Crystal record: Sc3GeTe2 (Immm)

This crystal was built from Sc3SiSe2 (Immm) by replacing Se by Te, then replacing Si by Ge.

We optimised the atoms and lattice with plane-wave r2SCAN in our DFT code, keeping the symmetry. For comparison we relaxed it with the hybrid HSE06 (our DFT code), PBEsol (our DFT code) and the machine-learned potential PET-OMAD-S.

Computing times, on virtual CPUs of a shared AMD EPYC server
Method | k-points | One run
r2SCAN (our DFT code) | 9×9×9 | 87 s on 1 CPU
PBEsol (our DFT code) | 9×9×9 | 45 s on 1 CPU
SCAN (VASP) | 9×9×9 | not given
HSE06 (our DFT code) | 7×7×7 | 66 s on 6 CPUs
PET-OMAD-S | n/a | under 1 s on 1 CPU
One run is the wall time to compute the 6-atom cell from scratch, at fixed geometry with those k-points, plus any analysis of its bands, orbitals and charges, which differs between methods.

HSE06 tends to make a metal's bands too wide and its moments too large, so a GGA is often nearer to measurement. The density of states is a broadened average over interpolated bands, and can be 20% or more from the value at the Fermi level itself.

Property | r2SCAN | HSE06 | PBEsol | PET-OMAD-S
Formation energy (eV/atom) | −1.264 | −1.247 | −1.135 | −1.162
Volume per atom (Å³) | 24.09 | 23.84 | 23.11 | 23.08
Bulk modulus (GPa) | n/a | 71 | 73 | 69
Density of states at E_F (states/eV per atom) | 0.40 | 0.32 | 0.40 | n/a
Shear modulus (GPa) | n/a | 45 | 43 | 46
Debye temperature from elasticity (K) | n/a | 332 | 325 | 333
Highest phonon at Γ (cm⁻¹) | 245 | 252 | 250 | 252

It has no band gap in r2SCAN, and the states at the Fermi level are mainly Sc d. It has none in HSE06 either.

At 0 K, r2SCAN finds no imaginary vibration at the zone centre.

{"space_group": "Immm (No. 71)", "abc_angstrom": [4.058, 5.734, 12.421], "angles": [90, 90, 90], "sites": [["Ge", "2d", 0, 0.5, 0], ["Sc", "2a", 0, 0, 0], ["Sc", "4i", 0, 0, 0.3572], ["Te", "4j", 0.5, 0, 0.1732]]}